Relaxed structures: Ni4AlGe3

In Ni4AlGe3, every Al atom was replaced by Ti, Mn, Ga or In. Each began in the structure of Ni4AlGe3, and the atoms and the lattice relaxed within its symmetry.

Ni4AlGe3 (Im-3m), relaxed in optB86b-vdW (VASP):
{"group": "Im-3m", "cell": {"a": 5.852}, "sites": [["Al", "2a", 0, 0, 0], ["Ge", "6b", 0, 0, 0.5], ["Ni", "8c", 0.25, 0.25, 0.25]]}

Ni4AlGe3 (Im-3m), relaxed in mBEEF (VASP):
{"group": "Im-3m", "cell": {"a": 5.777}, "sites": [["Al", "2a", 0, 0, 0], ["Ge", "6b", 0, 0, 0.5], ["Ni", "8c", 0.25, 0.25, 0.25]]}

Ni4TiGe3 (Im-3m), unstable to distortion according to a learned potential, relaxed in r2SCAN (our DFT code):
{"group": "Im-3m", "cell": {"a": 5.849}, "sites": [["Ge", "6b", 0, 0, 0.5], ["Ni", "8c", 0.25, 0.25, 0.25], ["Ti", "2a", 0, 0, 0]]}

Ni4TiGe3 (Im-3m), unstable to distortion according to a learned potential, relaxed in PBEsol (our DFT code):
{"group": "Im-3m", "cell": {"a": 5.834}, "sites": [["Ge", "6b", 0, 0, 0.5], ["Ni", "8c", 0.25, 0.25, 0.25], ["Ti", "2a", 0, 0, 0]]}

Ni4TiGe3 (Im-3m), unstable to distortion according to a learned potential, relaxed in optB86b-vdW (VASP):
{"group": "Im-3m", "cell": {"a": 5.878}, "sites": [["Ge", "6b", 0, 0, 0.5], ["Ni", "8c", 0.25, 0.25, 0.25], ["Ti", "2a", 0, 0, 0]]}

Ni4TiGe3 (Im-3m), unstable to distortion according to a learned potential, relaxed in mBEEF (VASP):
{"group": "Im-3m", "cell": {"a": 5.822}, "sites": [["Ge", "6b", 0, 0, 0.5], ["Ni", "8c", 0.25, 0.25, 0.25], ["Ti", "2a", 0, 0, 0]]}

Ni4TiGe3 (Im-3m), unstable to distortion according to a learned potential, relaxed in r2SCAN+rVV10 (our DFT code):
{"group": "Im-3m", "cell": {"a": 5.829}, "sites": [["Ge", "6b", 0, 0, 0.5], ["Ni", "8c", 0.25, 0.25, 0.25], ["Ti", "2a", 0, 0, 0]]}

Ni4TiGe3 (Im-3m), unstable to distortion according to a learned potential, relaxed in HSE06 (our DFT code):
{"group": "Im-3m", "cell": {"a": 5.84}, "sites": [["Ge", "6b", 0, 0, 0.5], ["Ni", "8c", 0.25, 0.25, 0.25], ["Ti", "2a", 0, 0, 0]]}

Ni4MnGe3 (Im-3m), spin-polarized, not the ground state, unstable to distortion according to a learned potential, relaxed in PBEsol (our DFT code):
{"group": "Im-3m", "cell": {"a": 5.772}, "sites": [["Ge", "6b", 0, 0, 0.5], ["Mn", "2a", 0, 0, 0], ["Ni", "8c", 0.25, 0.25, 0.25]]}

Ni4MnGe3 (Im-3m), spin-polarized, not the ground state, unstable to distortion according to a learned potential, relaxed in optB86b-vdW (VASP):
{"group": "Im-3m", "cell": {"a": 5.817}, "sites": [["Ge", "6b", 0, 0, 0.5], ["Mn", "2a", 0, 0, 0], ["Ni", "8c", 0.25, 0.25, 0.25]]}

Ni4MnGe3 (Im-3m), spin-polarized, not the ground state, unstable to distortion according to a learned potential, relaxed in mBEEF (VASP):
{"group": "Im-3m", "cell": {"a": 5.779}, "sites": [["Ge", "6b", 0, 0, 0.5], ["Mn", "2a", 0, 0, 0], ["Ni", "8c", 0.25, 0.25, 0.25]]}

Ni4MnGe3 (Im-3m), spin-polarized, not the ground state, unstable to distortion according to a learned potential, relaxed in r2SCAN+rVV10 (our DFT code):
{"group": "Im-3m", "cell": {"a": 5.783}, "sites": [["Ge", "6b", 0, 0, 0.5], ["Mn", "2a", 0, 0, 0], ["Ni", "8c", 0.25, 0.25, 0.25]]}

Ni4MnGe3 (Im-3m), spin-polarized, not the ground state, unstable to distortion according to a learned potential, relaxed in HSE06 (our DFT code):
{"group": "Im-3m", "cell": {"a": 5.818}, "sites": [["Ge", "6b", 0, 0, 0.5], ["Mn", "2a", 0, 0, 0], ["Ni", "8c", 0.25, 0.25, 0.25]]}

Ni4GaGe3 (Im-3m), relaxed in PBEsol (our DFT code):
{"group": "Im-3m", "cell": {"a": 5.823}, "sites": [["Ga", "2a", 0, 0, 0], ["Ge", "6b", 0, 0, 0.5], ["Ni", "8c", 0.25, 0.25, 0.25]]}

Ni4GaGe3 (Im-3m), relaxed in optB86b-vdW (VASP):
{"group": "Im-3m", "cell": {"a": 5.873}, "sites": [["Ga", "2a", 0, 0, 0], ["Ge", "6b", 0, 0, 0.5], ["Ni", "8c", 0.25, 0.25, 0.25]]}

Ni4GaGe3 (Im-3m), relaxed in mBEEF (VASP):
{"group": "Im-3m", "cell": {"a": 5.797}, "sites": [["Ga", "2a", 0, 0, 0], ["Ge", "6b", 0, 0, 0.5], ["Ni", "8c", 0.25, 0.25, 0.25]]}

Ni4GaGe3 (Im-3m), relaxed in r2SCAN+rVV10 (our DFT code):
{"group": "Im-3m", "cell": {"a": 5.811}, "sites": [["Ga", "2a", 0, 0, 0], ["Ge", "6b", 0, 0, 0.5], ["Ni", "8c", 0.25, 0.25, 0.25]]}

Ni4GaGe3 (Im-3m), relaxed in HSE06 (our DFT code):
{"group": "Im-3m", "cell": {"a": 5.818}, "sites": [["Ga", "2a", 0, 0, 0], ["Ge", "6b", 0, 0, 0.5], ["Ni", "8c", 0.25, 0.25, 0.25]]}

Ni4InGe3 (Im-3m), unstable to distortion according to a learned potential, relaxed in PBEsol (our DFT code):
{"group": "Im-3m", "cell": {"a": 5.953}, "sites": [["Ge", "6b", 0, 0, 0.5], ["In", "2a", 0, 0, 0], ["Ni", "8c", 0.25, 0.25, 0.25]]}

Ni4InGe3 (Im-3m), unstable to distortion according to a learned potential, relaxed in optB86b-vdW (VASP):
{"group": "Im-3m", "cell": {"a": 6.009}, "sites": [["Ge", "6b", 0, 0, 0.5], ["In", "2a", 0, 0, 0], ["Ni", "8c", 0.25, 0.25, 0.25]]}

Ni4InGe3 (Im-3m), unstable to distortion according to a learned potential, relaxed in mBEEF (VASP):
{"group": "Im-3m", "cell": {"a": 5.933}, "sites": [["Ge", "6b", 0, 0, 0.5], ["In", "2a", 0, 0, 0], ["Ni", "8c", 0.25, 0.25, 0.25]]}

Ni4InGe3 (Im-3m), unstable to distortion according to a learned potential, relaxed in r2SCAN+rVV10 (our DFT code):
{"group": "Im-3m", "cell": {"a": 5.944}, "sites": [["Ge", "6b", 0, 0, 0.5], ["In", "2a", 0, 0, 0], ["Ni", "8c", 0.25, 0.25, 0.25]]}

Ni4InGe3 (Im-3m), unstable to distortion according to a learned potential, relaxed in HSE06 (our DFT code):
{"group": "Im-3m", "cell": {"a": 5.951}, "sites": [["Ge", "6b", 0, 0, 0.5], ["In", "2a", 0, 0, 0], ["Ni", "8c", 0.25, 0.25, 0.25]]}

Ni4InGe3 (Im-3m), held on the lattice of Ni4AlGe3, spin-polarized, relaxed in r2SCAN (our DFT code):
{"group": "Im-3m", "cell": {"a": 5.809}, "sites": [["Ge", "6b", 0, 0, 0.5], ["In", "2a", 0, 0, 0], ["Ni", "8c", 0.25, 0.25, 0.25]]}

Ni4InGe3 (Im-3m), held on the lattice of Ni4AlGe3, spin-polarized, relaxed in PBEsol (our DFT code):
{"group": "Im-3m", "cell": {"a": 5.804}, "sites": [["Ge", "6b", 0, 0, 0.5], ["In", "2a", 0, 0, 0], ["Ni", "8c", 0.25, 0.25, 0.25]]}

Ni4InGe3 (Im-3m), held on the lattice of Ni4AlGe3, spin-polarized, relaxed in optB86b-vdW (VASP):
{"group": "Im-3m", "cell": {"a": 5.852}, "sites": [["Ge", "6b", 0, 0, 0.5], ["In", "2a", 0, 0, 0], ["Ni", "8c", 0.25, 0.25, 0.25]]}

Ni4InGe3 (Im-3m), held on the lattice of Ni4AlGe3, spin-polarized, relaxed in mBEEF (VASP):
{"group": "Im-3m", "cell": {"a": 5.777}, "sites": [["Ge", "6b", 0, 0, 0.5], ["In", "2a", 0, 0, 0], ["Ni", "8c", 0.25, 0.25, 0.25]]}

Ni4InGe3 (Im-3m), held on the lattice of Ni4AlGe3, spin-polarized, relaxed in r2SCAN+rVV10 (our DFT code):
{"group": "Im-3m", "cell": {"a": 5.789}, "sites": [["Ge", "6b", 0, 0, 0.5], ["In", "2a", 0, 0, 0], ["Ni", "8c", 0.25, 0.25, 0.25]]}
